Relaxed structures: Ga5AsSb4

In Ga5AsSb4, every Ga atom was replaced by Al or In. Each began in the structure of Ga5AsSb4, and the atoms and the lattice relaxed within its symmetry.

Ga5AsSb4 (Imm2), relaxed in r2SCAN:
{"group": "Imm2", "cell": {"a": 4.278, "b": 21.364, "c": 6.027}, "sites": [["As", "2b", 0, 0.5, 0.2493], ["Ga", "2a", 0, 0, 0.9749], ["Ga", "4d", 0, 0.2004, 0.0061], ["Ga", "4d", 0, 0.4068, 0.0066], ["Sb", "4d", 0, 0.0972, 0.2492], ["Sb", "4d", 0, 0.303, 0.251]]}

Ga5AsSb4 (Imm2), relaxed in PBEsol:
{"group": "Imm2", "cell": {"a": 4.266, "b": 21.3, "c": 6.006}, "sites": [["As", "2b", 0, 0.5, 0.7501], ["Ga", "2a", 0, 0, 0.0255], ["Ga", "4d", 0, 0.2005, 0.9936], ["Ga", "4d", 0, 0.4069, 0.9936], ["Sb", "4d", 0, 0.0972, 0.7509], ["Sb", "4d", 0, 0.3032, 0.7491]]}

Al5AsSb4 (Imm2), relaxed in r2SCAN:
{"group": "Imm2", "cell": {"a": 4.3, "b": 21.502, "c": 6.066}, "sites": [["Al", "2a", 0, 0, 0.027], ["Al", "4d", 0, 0.2002, 0.9935], ["Al", "4d", 0, 0.4073, 0.9925], ["As", "2b", 0, 0.5, 0.7494], ["Sb", "4d", 0, 0.0967, 0.7511], ["Sb", "4d", 0, 0.3032, 0.7498]]}

Al5AsSb4 (Imm2), relaxed in PBEsol:
{"group": "Imm2", "cell": {"a": 4.289, "b": 21.44, "c": 6.046}, "sites": [["Al", "2a", 0, 0, 0.0272], ["Al", "4d", 0, 0.2003, 0.9933], ["Al", "4d", 0, 0.4074, 0.9928], ["As", "2b", 0, 0.5, 0.7486], ["Sb", "4d", 0, 0.0968, 0.7512], ["Sb", "4d", 0, 0.3034, 0.7499]]}

In5AsSb4 (Imm2), relaxed in r2SCAN:
{"group": "Imm2", "cell": {"a": 4.578, "b": 22.879, "c": 6.455}, "sites": [["As", "2b", 0, 0.5, 0.7493], ["In", "2a", 0, 0, 0.0242], ["In", "4d", 0, 0.2006, 0.9935], ["In", "4d", 0, 0.4065, 0.9941], ["Sb", "4d", 0, 0.0973, 0.7513], ["Sb", "4d", 0, 0.3031, 0.7493]]}

In5AsSb4 (Imm2), relaxed in PBEsol:
{"group": "Imm2", "cell": {"a": 4.556, "b": 22.755, "c": 6.416}, "sites": [["As", "2b", 0, 0.5, 0.7488], ["In", "2a", 0, 0, 0.0243], ["In", "4d", 0, 0.2007, 0.9935], ["In", "4d", 0, 0.4065, 0.9944], ["Sb", "4d", 0, 0.0974, 0.7514], ["Sb", "4d", 0, 0.3032, 0.7492]]}

Al5AsSb4 (Imm2), held on the lattice of Ga5AsSb4, relaxed in r2SCAN:
{"group": "Imm2", "cell": {"a": 4.278, "b": 21.364, "c": 6.027}, "sites": [["Al", "2a", 0, 0, 0.0275], ["Al", "4d", 0, 0.2003, 0.9934], ["Al", "4d", 0, 0.4073, 0.9926], ["As", "2b", 0, 0.5, 0.7488], ["Sb", "4d", 0, 0.0967, 0.751], ["Sb", "4d", 0, 0.3033, 0.7498]]}

Al5AsSb4 (Imm2), held on the lattice of Ga5AsSb4, relaxed in PBEsol:
{"group": "Imm2", "cell": {"a": 4.266, "b": 21.3, "c": 6.006}, "sites": [["Al", "2a", 0, 0, 0.0277], ["Al", "4d", 0, 0.2004, 0.9932], ["Al", "4d", 0, 0.4075, 0.9929], ["As", "2b", 0, 0.5, 0.748], ["Sb", "4d", 0, 0.0967, 0.7512], ["Sb", "4d", 0, 0.3036, 0.7499]]}
